Relaxed structures from a DFT study of Mn on B's site in BN (P63/mmc)

They can include metastable forms and reference structures, such as a clean host or a free molecule. Learned potentials proposed many of the starting structures, and made any amorphous part.

A periodic cell (B47MnN48, charge +4), relaxed in r2SCAN+rVV10:
96
Lattice="3.7508 -6.4965 6.5286 -7.5016 0 6.5286 -5.001 -8.662 0" pbc="T T T"
B -3.733 -9.45 1.643
N -2.497 -5.775 1.638
B -1.232 -5.05 1.596
N -3.749 -3.592 1.59
N -1.247 -3.613 1.586
B -2.49 -2.894 1.58
B 0.006 -2.905 1.592
N -2.513 -1.453 1.572
N 0 -1.45 1.615
B -1.265 -0.784 1.619
B -2.433 -7.205 1.66
B -3.704 -5.006 1.65
N -6.343 -7.988 1.782
N -3.665 -7.991 1.81
N -5.005 -5.671 1.8
Mn -5.011 -7.217 2.523
N -5 -7.218 4.523
B -6.29 -7.962 4.809
B -3.712 -7.963 4.808
B -5.001 -5.729 4.801
B -3.75 -12.271 4.916
N -5.001 -11.549 4.905
N -2.5 -11.549 4.928
B -7.51 -10.109 4.906
B -5.001 -10.112 4.883
B -2.494 -10.111 4.912
N -8.754 -9.384 4.907
N -6.251 -9.384 4.864
N -3.751 -9.384 4.869
N -1.248 -9.385 4.919
B -8.761 -7.944 4.901
B -1.241 -7.944 4.909
N -7.502 -7.218 4.863
N -2.499 -7.218 4.867
N 0.002 -7.218 4.925
B -7.509 -5.771 4.876
B -2.493 -5.77 4.883
B 0.001 -5.773 4.917
N -6.251 -5.052 4.855
N -3.75 -5.052 4.861
N -1.25 -5.052 4.906
N 1.25 -5.051 4.93
B -6.253 -3.6 4.9
B -3.752 -3.601 4.904
B -1.252 -3.609 4.91
N -5.002 -2.886 4.905
N -2.502 -2.886 4.916
B -5.005 -1.443 4.912
N -6.258 -12.269 8.131
N -3.761 -12.265 8.133
B -7.508 -11.551 8.142
B -5.025 -11.536 8.114
N -9.99 -10.122 8.135
N -7.501 -10.107 8.132
N -5.007 -10.101 8.111
N -2.513 -10.085 8.104
B -8.737 -9.392 8.135
B -6.253 -9.378 8.125
B -3.772 -9.364 8.113
B -1.256 -9.369 8.113
N -8.73 -7.945 8.131
N -6.246 -7.94 8.123
N -3.757 -7.931 8.119
N -1.257 -7.936 8.112
B -7.48 -7.214 8.129
B -5.003 -7.211 8.141
B -2.512 -7.212 8.129
B -0.016 -7.22 8.11
N -7.499 -5.776 8.13
N -5.004 -5.773 8.15
N -2.51 -5.775 8.144
N -0.025 -5.775 8.115
B -6.247 -5.056 8.144
B -1.276 -5.045 8.132
N -6.251 -3.613 8.139
B -4.995 -2.908 8.144
B -3.823 -13.693 8.155
B -2.555 -11.5 8.155
B -3.756 -5.055 8.157
N -3.75 -3.615 8.155
B -7.504 -14.436 11.447
N -6.252 -13.715 11.446
B -8.75 -12.274 11.45
B -6.251 -12.272 11.436
N -5 -11.55 11.429
B -7.497 -10.108 11.443
B -5 -10.106 11.436
N -6.249 -9.384 11.446
N -3.751 -9.384 11.445
B -6.247 -7.942 11.45
B -3.752 -7.94 11.447
N -8.753 -13.715 11.457
N -7.5 -11.55 11.45
N -5 -7.217 11.463
N -2.502 -7.218 11.451
B -5 -5.773 11.454

A periodic cell (B47MnN48, charge +4, atomic moments summing to 3.3 μB), relaxed in r2SCAN+rVV10:
96
Lattice="3.7508 -6.4965 6.5286 -7.5016 0 6.5286 -5.001 -8.662 0" pbc="T T T"
N -2.492 -5.769 1.639
B -3.712 -5.014 1.649
B -1.235 -5.044 1.599
N -3.751 -3.594 1.574
N -1.248 -3.608 1.58
B -2.496 -2.891 1.57
B 0.002 -2.9 1.595
N -2.515 -1.453 1.572
N 0 -1.45 1.631
B -1.264 -0.776 1.641
B -3.738 -9.437 1.653
B -2.445 -7.201 1.657
N -6.347 -7.992 1.777
N -3.658 -7.992 1.798
N -5.005 -5.666 1.788
Mn -5.01 -7.219 2.574
N -5.003 -7.219 4.592
B -6.291 -7.965 4.843
B -3.713 -7.961 4.838
B -5 -5.73 4.84
B -3.751 -12.27 4.908
N -4.999 -11.549 4.906
N -2.499 -11.548 4.914
B -7.508 -10.114 4.912
B -5.002 -10.115 4.896
B -2.496 -10.108 4.906
N -8.752 -9.385 4.915
N -6.251 -9.386 4.89
N -3.752 -9.384 4.888
N -1.251 -9.381 4.899
B -8.76 -7.947 4.914
B -1.244 -7.94 4.903
N -7.504 -7.218 4.891
N -2.5 -7.216 4.886
N 0.002 -7.216 4.904
B -7.508 -5.772 4.898
B -2.492 -5.768 4.894
B 0.001 -5.771 4.905
N -6.254 -5.054 4.888
N -3.749 -5.054 4.889
N -1.247 -5.052 4.904
N 1.253 -5.051 4.912
B -6.249 -3.603 4.911
B -3.748 -3.603 4.911
B -1.25 -3.609 4.905
N -5.001 -2.889 4.913
N -2.499 -2.888 4.916
B -5 -1.447 4.913
N -6.259 -12.271 8.13
B -7.506 -11.549 8.126
B -5.021 -11.54 8.134
N -9.988 -10.119 8.121
N -7.5 -10.107 8.123
N -5.008 -10.103 8.123
N -2.513 -10.087 8.114
B -8.743 -9.387 8.124
B -6.254 -9.381 8.121
B -3.765 -9.373 8.113
B -1.255 -9.375 8.112
N -8.731 -7.942 8.121
N -6.247 -7.939 8.111
N -3.757 -7.934 8.108
N -1.258 -7.94 8.106
B -7.488 -7.21 8.116
B -5.002 -7.215 8.124
B -2.505 -7.219 8.113
B -0.013 -7.223 8.112
N -7.496 -5.771 8.119
N -5.002 -5.774 8.122
N -2.51 -5.778 8.117
N -0.025 -5.779 8.117
B -6.249 -5.051 8.124
B -3.754 -5.054 8.123
B -1.269 -5.05 8.117
N -6.25 -3.611 8.12
N -3.75 -3.614 8.123
B -4.999 -2.9 8.119
B -3.812 -13.699 8.178
N -3.765 -12.266 8.171
B -2.547 -11.509 8.18
B -7.502 -14.439 11.445
N -8.751 -13.714 11.441
N -6.253 -13.715 11.449
B -8.752 -12.271 11.438
B -6.254 -12.271 11.437
N -7.502 -11.547 11.433
N -5.003 -11.549 11.436
B -7.502 -10.104 11.428
B -5.001 -10.104 11.434
N -6.252 -9.382 11.427
N -3.751 -9.384 11.443
B -6.251 -7.939 11.433
B -3.748 -7.94 11.442
N -4.999 -7.218 11.44
N -2.499 -7.219 11.448
B -5 -5.772 11.44

A periodic cell (B47MnN48, charge +2, atomic moments summing to 1.9 μB), relaxed in r2SCAN+rVV10:
96
Lattice="3.7508 -6.4965 6.5286 -7.5016 0 6.5286 -5.001 -8.662 0" pbc="T T T"
N -2.493 -5.771 1.64
B -3.712 -5.015 1.647
B -1.233 -5.048 1.596
N -3.751 -3.595 1.57
N -1.25 -3.61 1.578
B -2.495 -2.89 1.561
B 0.005 -2.906 1.597
N -2.514 -1.451 1.567
N 0 -1.452 1.639
B -1.264 -0.776 1.64
B -3.733 -9.443 1.663
B -2.442 -7.204 1.663
N -6.349 -7.992 1.786
N -3.655 -7.996 1.813
N -5.006 -5.664 1.798
Mn -5.008 -7.219 2.582
N -5.001 -7.219 4.604
B -3.708 -7.964 4.848
B -5.001 -5.726 4.847
B -3.748 -12.274 4.909
N -2.5 -11.55 4.92
N -5.001 -11.549 4.908
B -7.511 -10.11 4.914
B -5.001 -10.117 4.902
B -2.49 -10.114 4.908
N -8.753 -9.383 4.91
N -6.251 -9.384 4.894
N -3.75 -9.385 4.891
N -1.249 -9.385 4.897
B -6.293 -7.963 4.851
B -8.765 -7.944 4.911
B -1.237 -7.945 4.897
N -7.503 -7.217 4.89
N -2.498 -7.218 4.884
N 0.002 -7.218 4.894
B -7.512 -5.768 4.894
B -2.49 -5.769 4.895
B 0.004 -5.776 4.898
N -6.252 -5.051 4.883
N -3.749 -5.052 4.888
N -1.25 -5.052 4.899
N 1.25 -5.052 4.91
B -6.254 -3.596 4.901
B -3.751 -3.598 4.91
B -1.251 -3.609 4.907
N -5.001 -2.886 4.902
N -2.501 -2.886 4.914
B -5.006 -1.441 4.906
N -6.259 -12.269 8.133
B -7.508 -11.55 8.134
B -5.024 -11.537 8.138
N -9.988 -10.122 8.134
N -7.499 -10.107 8.129
N -5.007 -10.101 8.12
N -2.511 -10.084 8.113
B -8.739 -9.392 8.135
B -6.254 -9.379 8.123
B -3.767 -9.368 8.111
B -1.255 -9.37 8.104
N -8.732 -7.946 8.129
N -6.246 -7.938 8.106
N -3.756 -7.933 8.099
N -1.259 -7.936 8.099
B -7.484 -7.215 8.12
B -5.001 -7.212 8.122
B -2.51 -7.211 8.111
B -0.015 -7.221 8.104
N -7.498 -5.775 8.121
N -5.005 -5.774 8.122
N -2.51 -5.774 8.118
N -0.025 -5.777 8.117
B -6.248 -5.053 8.129
B -3.756 -5.055 8.13
B -1.273 -5.046 8.122
N -6.25 -3.612 8.129
N -3.75 -3.615 8.13
B -4.994 -2.905 8.13
B -3.814 -13.697 8.18
N -3.764 -12.264 8.177
B -2.548 -11.504 8.184
B -7.505 -14.437 11.442
N -6.252 -13.714 11.448
B -8.75 -12.274 11.443
B -6.255 -12.271 11.434
N -7.501 -11.55 11.438
N -5 -11.549 11.428
B -7.497 -10.108 11.423
B -5.002 -10.103 11.421
N -6.25 -9.384 11.418
N -3.751 -9.383 11.428
B -6.248 -7.941 11.419
B -3.752 -7.938 11.427
N -5 -7.217 11.43
N -2.501 -7.218 11.439
B -5 -5.775 11.436
N -8.752 -13.715 11.45

A periodic cell (B47MnN48, atomic moments summing to 3.7 μB), relaxed in r2SCAN+rVV10:
96
Lattice="3.7508 -6.4965 6.5286 -7.5016 0 6.5286 -5.001 -8.662 0" pbc="T T T"
N -3.745 -3.587 1.496
B -2.506 -2.885 1.506
N -2.525 -1.465 1.49
B -3.744 -9.402 1.643
B -2.463 -7.208 1.644
N -2.489 -5.76 1.624
B -3.742 -5.014 1.604
B -1.244 -5.045 1.592
N -1.25 -3.604 1.561
B -0.001 -2.884 1.595
N -0.01 -1.446 1.63
B -1.292 -0.741 1.606
N -6.368 -8.019 1.737
N -4.98 -5.652 1.732
N -3.639 -7.989 1.787
Mn -4.986 -7.211 2.716
B -3.749 -12.273 4.897
N -2.5 -11.55 4.892
N -5.001 -11.549 4.911
B -7.506 -10.109 4.916
B -2.495 -10.111 4.914
N -8.752 -9.384 4.893
N -1.25 -9.383 4.882
B -8.761 -7.943 4.912
B -1.243 -7.942 4.903
N -5.002 -7.218 4.939
N 0.001 -7.218 4.868
B -7.508 -5.773 4.943
B -2.494 -5.77 4.948
B 0.003 -5.774 4.885
N -1.25 -5.052 4.901
N 1.25 -5.053 4.878
B -6.253 -3.601 4.908
B -3.75 -3.604 4.919
B -1.25 -3.609 4.904
N -5 -2.887 4.894
N -2.501 -2.887 4.902
B -5.004 -1.442 4.88
B -5.003 -10.112 4.951
N -6.253 -9.388 4.969
N -3.75 -9.386 4.96
B -6.274 -7.954 4.986
B -3.727 -7.953 4.996
N -7.506 -7.219 4.959
N -2.497 -7.217 4.961
B -4.999 -5.748 4.991
N -6.253 -5.05 4.957
N -3.747 -5.05 4.972
B -1.255 -9.378 8.049
B -0.016 -7.224 8.043
B -3.782 -13.742 8.147
N -6.255 -12.273 8.128
B -4.998 -11.555 8.141
B -7.498 -11.55 8.129
B -2.499 -11.531 8.148
N -9.991 -10.119 8.099
N -7.501 -10.107 8.125
N -5.004 -10.107 8.132
N -2.514 -10.086 8.066
B -8.746 -9.384 8.111
B -6.25 -9.388 8.131
B -3.758 -9.377 8.104
N -8.724 -7.939 8.1
N -6.244 -7.942 8.126
N -3.76 -7.934 8.113
N -1.268 -7.938 8.06
B -7.485 -7.214 8.12
B -5.002 -7.214 8.138
B -2.51 -7.215 8.101
N -7.497 -5.771 8.133
N -5.006 -5.772 8.138
N -2.519 -5.773 8.116
N -0.041 -5.781 8.055
B -3.758 -5.051 8.135
B -1.27 -5.055 8.097
B -6.252 -5.048 8.14
N -6.252 -3.609 8.134
N -3.749 -3.61 8.127
B -4.998 -2.895 8.119
N -3.753 -12.279 8.169
B -7.506 -14.436 11.408
N -8.752 -13.714 11.398
N -6.253 -13.715 11.42
B -8.751 -12.274 11.414
B -6.253 -12.272 11.417
N -7.501 -11.55 11.402
N -5 -11.549 11.43
B -7.5 -10.107 11.397
B -5.002 -10.105 11.406
N -6.251 -9.384 11.383
N -3.751 -9.383 11.408
B -6.249 -7.94 11.39
B -3.752 -7.938 11.399
N -5.001 -7.218 11.389
N -2.501 -7.218 11.401
B -5 -5.774 11.408

A periodic cell (B47MnN48, charge -2, atomic moments summing to 3.7 μB), relaxed in r2SCAN+rVV10:
96
Lattice="3.7508 -6.4965 6.5286 -7.5016 0 6.5286 -5.001 -8.662 0" pbc="T T T"
N -3.655 -7.994 1.228
B -2.5 -2.887 1.446
N -2.493 -5.776 1.549
N -1.245 -3.614 1.541
B -1.253 -5.062 1.57
B -3.763 -5.027 1.635
B 0.004 -2.881 1.57
N 0.007 -1.451 1.55
B -1.277 -0.725 1.638
N -6.368 -8.04 1.968
N -4.974 -5.623 1.971
Mn -4.711 -7.385 2.755
B -3.747 -7.947 4.595
N -2.5 -11.557 4.939
B -7.5 -10.102 4.929
B -2.514 -10.108 4.912
N -8.755 -9.381 4.896
N -3.751 -9.408 4.921
N -1.255 -9.382 4.852
B -8.761 -7.935 4.912
B -1.256 -7.929 4.881
N -5.025 -7.204 4.923
N -2.48 -7.207 4.894
N 0.007 -7.214 4.894
B -7.512 -5.768 4.944
B -2.494 -5.785 4.939
B 0.003 -5.773 4.928
N 1.253 -5.054 4.928
B -6.257 -3.605 4.911
B -3.751 -3.612 4.923
N -5.004 -2.886 4.894
N -2.501 -2.886 4.931
B -5.003 -1.442 4.877
B -3.75 -12.273 4.956
N -5.002 -11.555 4.978
B -4.988 -10.107 4.965
N -6.254 -9.385 4.97
B -6.267 -7.937 4.955
N -7.517 -7.211 4.969
B -5.011 -5.764 4.951
N -6.264 -5.042 4.972
N -3.75 -5.049 4.958
N -1.245 -5.049 4.951
B -1.248 -3.611 4.957
N 0.011 -10.086 7.961
B -11.218 -9.376 7.993
B -1.248 -9.382 8.013
N 1.238 -7.958 7.969
N -1.256 -7.938 8.014
B -9.99 -7.25 7.991
B -0.002 -7.222 8.02
N -9.973 -10.135 8.116
N -2.507 -10.085 8.078
B -8.734 -9.395 8.136
B -3.744 -9.38 8.096
N -8.713 -7.953 8.117
N -3.75 -7.936 8.095
B -4.991 -7.22 8.133
B -2.499 -7.221 8.059
N -7.49 -5.782 8.139
N -5 -5.777 8.149
N -2.505 -5.779 8.104
N -0.022 -5.78 8.086
B -6.25 -5.052 8.146
B -3.747 -5.062 8.143
B -1.251 -5.062 8.116
N -6.241 -3.614 8.137
N -6.24 -12.279 8.173
B -7.484 -11.56 8.173
B -4.972 -11.566 8.209
N -7.481 -10.118 8.175
N -4.99 -10.114 8.167
B -6.233 -9.394 8.166
N -6.232 -7.948 8.161
B -7.484 -7.228 8.151
N -3.735 -3.624 8.168
B -4.983 -2.898 8.152
B -3.749 -13.754 8.301
N -3.737 -12.28 8.31
B -2.465 -11.531 8.298
B -7.507 -14.434 11.433
N -8.754 -13.715 11.405
N -6.256 -13.71 11.406
B -8.756 -12.275 11.438
B -6.261 -12.268 11.42
N -7.507 -11.546 11.408
N -5.01 -11.543 11.431
B -7.513 -10.1 11.396
B -5.008 -10.101 11.41
N -6.255 -9.38 11.387
N -3.756 -9.38 11.408
B -6.252 -7.935 11.409
B -3.751 -7.936 11.401
N -4.999 -7.216 11.404
N -2.501 -7.218 11.385
B -4.999 -5.772 11.433

A periodic cell (B47MnN48, charge -4), relaxed in r2SCAN+rVV10:
96
Lattice="3.7508 -6.4965 6.5286 -7.5016 0 6.5286 -5.001 -8.662 0" pbc="T T T"
N -3.75 -3.588 1.465
B -2.505 -2.883 1.504
N -2.513 -1.452 1.506
B -1.269 -5.059 1.604
B -3.782 -5.045 1.642
N -1.25 -3.61 1.565
B -0.004 -2.87 1.626
B -2.528 -7.244 1.731
N -2.499 -5.772 1.676
N -0.002 -1.453 1.721
B -1.267 -0.698 1.723
B -3.742 -9.358 1.758
N -5 -5.677 1.8
N -6.33 -7.993 1.934
N -3.687 -7.984 1.933
Mn -5.015 -7.143 3.176
B -6.204 -7.943 4.712
B -3.801 -7.937 4.683
N -1.253 -9.383 4.842
B -1.265 -7.929 4.848
B -4.996 -5.788 4.771
B -3.747 -12.279 4.907
N -4.993 -11.567 4.935
N -2.499 -11.562 4.891
B -7.48 -10.107 4.922
B -4.999 -10.116 4.935
B -2.519 -10.107 4.889
N -8.751 -9.382 4.882
N -6.248 -9.415 4.948
N -3.749 -9.415 4.91
B -8.739 -7.93 4.894
N -7.517 -7.209 4.888
N -2.486 -7.212 4.858
N 0.007 -7.217 4.851
B -7.504 -5.773 4.926
B -2.499 -5.777 4.912
B 0.004 -5.776 4.886
N -1.237 -5.055 4.914
N 1.257 -5.059 4.888
B -6.259 -3.618 4.931
B -3.738 -3.622 4.936
B -1.245 -3.614 4.926
N -5.001 -2.883 4.901
N -2.49 -2.892 4.925
B -4.99 -1.448 4.887
N -6.276 -5.03 4.959
N -3.725 -5.033 4.97
N -5.001 -7.211 5.14
N -2.513 -10.082 8.021
B -3.752 -9.378 8.046
B -1.255 -9.378 8.002
N -1.26 -7.932 8.011
B -2.507 -7.217 8.036
B -0.002 -7.216 8.027
N -0.017 -5.775 8.048
N -6.252 -12.275 8.116
B -7.497 -11.553 8.106
B -4.984 -11.558 8.143
N -9.99 -10.125 8.126
N -7.497 -10.113 8.109
N -5.003 -10.106 8.102
B -8.753 -9.385 8.109
B -6.248 -9.386 8.084
N -8.738 -7.947 8.095
N -6.248 -7.943 8.09
N -3.757 -7.935 8.063
B -7.503 -7.224 8.09
B -5.004 -7.217 8.052
N -7.502 -5.778 8.125
N -5.005 -5.775 8.094
N -2.508 -5.775 8.072
B -6.258 -5.051 8.103
B -3.756 -5.056 8.077
B -1.25 -5.058 8.071
N -6.251 -3.613 8.136
N -3.747 -3.615 8.106
B -4.999 -2.889 8.119
B -3.729 -13.744 8.247
N -3.756 -12.269 8.228
B -2.471 -11.541 8.191
B -7.501 -14.436 11.435
N -8.753 -13.717 11.403
N -6.258 -13.71 11.421
B -8.756 -12.274 11.424
B -6.257 -12.269 11.423
N -7.508 -11.546 11.397
N -5.016 -11.539 11.446
B -7.516 -10.101 11.386
B -5.008 -10.101 11.427
N -6.258 -9.379 11.383
N -3.761 -9.375 11.431
B -6.253 -7.936 11.391
B -3.748 -7.939 11.42
N -4.999 -7.217 11.402
N -2.499 -7.216 11.418
B -4.998 -5.775 11.422

A periodic cell (B47MnN48, charge -4, atomic moments summing to 3.3 μB), relaxed in r2SCAN+rVV10:
96
Lattice="3.7508 -6.4965 6.5286 -7.5016 0 6.5286 -5.001 -8.662 0" pbc="T T T"
N -1.255 -3.61 1.532
B -2.511 -2.885 1.456
B -1.262 -5.059 1.585
B -0.006 -2.875 1.586
B -3.725 -9.372 1.704
B -2.497 -7.25 1.701
N -2.497 -5.774 1.673
B -3.781 -5.043 1.682
N -0.003 -1.449 1.675
B -1.282 -0.709 1.687
N -6.376 -8.013 1.94
N -3.645 -8.003 1.888
N -5.003 -5.644 1.931
Mn -5 -7.223 3.139
N -1.254 -9.38 4.833
B -3.783 -7.917 4.829
N 0.008 -7.215 4.844
B -4.997 -5.806 4.839
B -3.745 -12.278 4.909
N -4.992 -11.557 4.942
N -2.5 -11.552 4.885
B -7.485 -10.103 4.918
B -2.515 -10.102 4.89
N -8.75 -9.381 4.881
N -3.75 -9.401 4.944
B -8.747 -7.928 4.908
B -6.219 -7.921 4.857
B -1.258 -7.931 4.859
N -7.523 -7.204 4.945
N -2.479 -7.204 4.919
B -7.515 -5.769 4.929
B -2.49 -5.772 4.927
B 0.006 -5.779 4.889
N 1.257 -5.055 4.882
N -6.274 -5.042 4.936
N -3.727 -5.038 4.942
N -1.234 -5.047 4.917
B -6.256 -3.623 4.891
B -3.743 -3.619 4.907
B -1.242 -3.611 4.925
N -5.002 -2.885 4.874
N -2.492 -2.889 4.913
B -4.993 -1.446 4.869
B -4.997 -10.11 4.956
N -6.249 -9.403 4.963
N -5.001 -7.211 5.24
N -2.517 -10.083 8.047
N 0.002 -10.095 7.973
B -1.256 -9.383 8.001
N 1.233 -7.954 7.974
N -1.263 -7.939 7.996
B -2.507 -7.215 8.046
B -0.01 -7.216 7.996
N -0.034 -5.776 8.037
N -6.253 -12.274 8.129
B -7.496 -11.544 8.116
N -9.981 -10.13 8.074
N -7.492 -10.108 8.109
N -5.001 -10.102 8.134
B -8.741 -9.385 8.086
B -6.247 -9.376 8.114
B -3.753 -9.371 8.079
N -8.719 -7.944 8.072
N -6.239 -7.936 8.108
N -3.756 -7.932 8.093
B -7.487 -7.222 8.081
B -5.001 -7.206 8.082
N -7.498 -5.775 8.105
N -5.009 -5.765 8.119
N -2.515 -5.776 8.083
B -3.759 -5.05 8.104
B -1.263 -5.052 8.078
B -6.257 -5.045 8.106
N -6.25 -3.606 8.11
N -3.745 -3.615 8.109
B -4.992 -2.892 8.093
B -4.99 -11.55 8.165
B -3.762 -13.745 8.255
N -3.759 -12.271 8.253
B -2.481 -11.532 8.254
N -6.261 -9.382 11.349
B -7.499 -14.445 11.413
N -8.749 -13.717 11.392
N -6.261 -13.714 11.419
B -8.758 -12.277 11.402
B -6.259 -12.274 11.412
N -7.51 -11.551 11.378
N -5.019 -11.54 11.431
B -7.515 -10.109 11.361
B -5.009 -10.105 11.389
N -3.756 -9.382 11.394
B -6.252 -7.944 11.357
B -3.752 -7.945 11.38
N -5.001 -7.215 11.367
N -2.502 -7.225 11.39
B -4.996 -5.777 11.4

A periodic cell (B47MnN48, charge -3, atomic moments summing to 2.9 μB), relaxed in r2SCAN+rVV10:
96
Lattice="3.7508 -6.4965 6.5286 -7.5016 0 6.5286 -5.001 -8.662 0" pbc="T T T"
N -3.734 -3.597 1.46
B -2.494 -2.89 1.477
N -2.505 -1.461 1.462
B -1.253 -5.068 1.6
N -1.24 -3.619 1.554
B 0.006 -2.88 1.603
B -3.714 -9.375 1.711
B -2.484 -7.255 1.708
N -2.488 -5.78 1.686
B -3.768 -5.04 1.696
N 0.011 -1.454 1.688
B -1.268 -0.715 1.697
N -6.363 -8.016 1.938
N -3.633 -8.005 1.892
N -4.99 -5.644 1.941
Mn -4.99 -7.227 3.132
B -6.222 -7.925 4.844
B -3.783 -7.922 4.82
B -4.998 -5.81 4.834
B -3.747 -12.276 4.923
N -4.995 -11.564 4.937
N -2.5 -11.556 4.904
B -7.486 -10.104 4.894
B -4.998 -10.114 4.942
B -2.518 -10.103 4.901
N -8.752 -9.383 4.861
N -6.249 -9.407 4.944
N -3.752 -9.407 4.938
N -1.254 -9.382 4.853
B -8.743 -7.93 4.891
B -1.261 -7.928 4.875
N -7.522 -7.204 4.927
N -2.48 -7.205 4.923
N 0.007 -7.215 4.863
B -7.51 -5.769 4.921
B -2.493 -5.772 4.923
B 0.006 -5.774 4.898
N -1.235 -5.051 4.916
N 1.259 -5.057 4.901
N -6.272 -5.041 4.928
N -3.729 -5.042 4.936
B -6.255 -3.622 4.884
B -3.742 -3.622 4.891
B -1.246 -3.612 4.916
N -5.001 -2.888 4.862
N -2.493 -2.89 4.894
B -4.992 -1.449 4.859
N -5.004 -7.218 5.222
N -2.505 -10.087 8.036
B -1.243 -9.389 8.004
N -1.249 -7.943 7.996
B -2.493 -7.226 8.033
B 0.005 -7.223 8.004
N -0.021 -5.78 8.035
N -6.242 -12.278 8.108
B -7.487 -11.561 8.093
B -4.975 -11.563 8.146
N -9.972 -10.137 8.075
N -7.478 -10.12 8.092
N -4.989 -10.111 8.107
B -8.732 -9.397 8.079
B -6.232 -9.391 8.089
B -3.74 -9.38 8.056
N -8.707 -7.956 8.074
N -6.227 -7.948 8.1
N -3.744 -7.938 8.073
B -7.479 -7.231 8.082
B -4.987 -7.219 8.072
N -7.487 -5.784 8.113
N -4.996 -5.776 8.109
N -2.5 -5.783 8.063
B -6.247 -5.055 8.104
B -3.744 -5.066 8.081
B -1.249 -5.062 8.061
N -6.238 -3.615 8.118
N -3.735 -3.627 8.091
B -4.982 -2.899 8.089
N -3.745 -12.274 8.247
B -3.747 -13.749 8.252
B -2.465 -11.536 8.252
B -7.5 -14.438 11.417
N -8.75 -13.715 11.415
N -6.259 -13.711 11.412
B -8.756 -12.272 11.429
B -6.259 -12.268 11.421
N -7.509 -11.546 11.401
N -5.018 -11.538 11.432
B -7.515 -10.1 11.389
B -5.007 -10.1 11.405
N -6.258 -9.38 11.376
N -3.757 -9.378 11.4
B -6.252 -7.937 11.39
B -3.749 -7.94 11.398
N -5 -7.217 11.396
N -2.5 -7.219 11.39
B -4.995 -5.775 11.426

A periodic cell (B47MnN48, charge -1, atomic moments summing to 4.4 μB), relaxed in r2SCAN+rVV10:
96
Lattice="3.7508 -6.4965 6.5286 -7.5016 0 6.5286 -5.001 -8.662 0" pbc="T T T"
N -3.749 -3.587 1.495
B -2.509 -2.886 1.495
N -2.521 -1.461 1.46
B -1.278 -0.719 1.526
B -3.716 -9.393 1.608
N -6.36 -7.994 1.582
B -1.262 -5.054 1.609
N -1.253 -3.609 1.557
B -0.003 -2.88 1.572
N 0.001 -1.449 1.574
B -2.48 -7.243 1.657
N -2.499 -5.774 1.668
B -3.77 -5.028 1.666
N -3.63 -8.015 1.767
N -5.011 -5.624 1.856
Mn -5.068 -7.286 2.807
B -3.747 -12.273 4.9
N -4.999 -11.55 4.914
N -2.499 -11.55 4.896
B -7.504 -10.108 4.913
B -2.497 -10.11 4.917
N -8.75 -9.382 4.888
N -1.249 -9.383 4.879
B -8.758 -7.938 4.92
B -1.244 -7.941 4.895
N 0.003 -7.216 4.861
B -2.495 -5.772 4.943
B 0.003 -5.773 4.88
N -1.249 -5.051 4.899
N 1.252 -5.052 4.876
B -6.252 -3.605 4.914
B -3.751 -3.606 4.912
B -1.249 -3.609 4.901
N -5.001 -2.886 4.888
N -2.5 -2.888 4.897
B -5.002 -1.441 4.878
B -5 -10.111 4.957
N -6.252 -9.389 4.973
N -3.749 -9.388 4.974
B -6.268 -7.948 4.997
B -3.731 -7.949 4.997
N -7.507 -7.215 4.976
N -4.999 -7.217 5.021
N -2.493 -7.216 4.961
B -7.507 -5.771 4.961
B -5 -5.753 5.004
N -6.254 -5.048 4.984
N -3.746 -5.048 4.974
B -1.256 -9.374 8.043
B -0.009 -7.217 8.023
N -0.044 -5.774 8.037
B -3.774 -13.732 8.091
N -6.255 -12.271 8.127
B -7.497 -11.553 8.126
B -4.995 -11.551 8.137
N -9.973 -10.141 8.054
N -7.491 -10.112 8.119
N -5.003 -10.101 8.134
N -2.522 -10.067 8.052
B -8.74 -9.39 8.086
B -6.246 -9.386 8.133
B -3.758 -9.366 8.099
N -8.711 -7.946 8.083
N -6.238 -7.94 8.136
N -3.759 -7.925 8.122
N -1.262 -7.932 8.053
B -7.486 -7.22 8.12
B -5.001 -7.209 8.148
B -2.505 -7.214 8.104
N -7.501 -5.776 8.142
N -2.516 -5.775 8.127
B -3.757 -5.056 8.144
B -1.269 -5.053 8.098
B -6.261 -5.048 8.144
N -6.249 -3.612 8.124
N -3.744 -3.621 8.127
B -4.99 -2.901 8.099
N -3.759 -12.264 8.158
B -2.494 -11.514 8.186
N -5.01 -5.769 8.151
B -7.504 -14.435 11.419
N -8.75 -13.714 11.401
N -6.253 -13.713 11.424
B -8.75 -12.274 11.422
B -6.253 -12.27 11.428
N -7.501 -11.548 11.408
N -5.001 -11.547 11.439
B -7.501 -10.106 11.401
B -5.001 -10.103 11.411
N -6.25 -9.383 11.383
N -3.749 -9.382 11.407
B -6.248 -7.939 11.387
B -3.751 -7.937 11.399
N -5 -7.216 11.386
N -2.5 -7.218 11.398
B -4.997 -5.772 11.414
